Orthorhombic RbPbI2Br from first principles

RbPbI2Br was derived from CsPbI2Br (Amm2; itself made from CsPbI3 by substitution) by replacing Cs by Rb.

PBEsol: plane-wave DFT (VASP), gave the structure
HSE06@PBE: hybrid DFT (GPAW), at the PBEsol geometry
SevenNet-l3i5: machine-learned potential, relaxed for itself

Computing times, on virtual CPUs of a shared server
Method | k-points | One run
PBEsol (VASP) | 5×3×3 | not given
r2SCAN (VASP) | 5×3×3 | not given
HSE06@PBE (GPAW) | 3×2×2 | 1.8 min on 4 CPUs
SevenNet-l3i5 | n/a | under 1 s on 1 CPU
One run is the wall time to compute the 10-atom cell from scratch, at fixed geometry with those k-points, plus any analysis of its bands, orbitals and charges, which differs between methods.

A machine-learned potential finds that this structure, once disturbed, distorts and gains at least 42 meV per atom. The HSE06@PBE k-mesh misses a band edge, which was reached by a step of 0.43 eV along the PBEsol bands. Spin-orbit coupling is left out of the properties listed below, though the crystal holds I and Pb. The formation energy's elemental references include the Br2 molecule and the I2 molecule.

The crystal is orthorhombic (Amm2). Its primitive cell in POSCAR format:
RbPbI2Br
1.0
6.0373 0 0
0 6.2869 6.1264
0 -6.2869 6.1264
Br I Rb Pb
2 4 2 2
Direct
0 0.2522 0.2522
0.5 0.0277 0.0277
0 0.7784 0.2774
0 0.7556 0.7556
0.5 0.454 0.454
0 0.2774 0.7784
0.5 0.0247 0.4194
0.5 0.4194 0.0247
0 0.0087 0.0087
0 0.502 0.502

Property | Method and value
Band gap (eV) | PBEsol gives 1.40, HSE06@PBE gives 1.92
Formation energy (eV/atom) | PBEsol gives −1.185, SevenNet-l3i5 gives −1.146
Volume per atom (Å³) | PBEsol gives 46.51, SevenNet-l3i5 gives 50.75
Harmonic-mean electron mass (m_e) | PBEsol gives 0.234

In PBEsol the gap is direct; the valence edge is mainly I p and Pb s; the conduction edge is mainly Pb p.

At 0 K, SevenNet-l3i5 finds it unstable, with imaginary vibration at the zone centre (down to 27i cm⁻¹).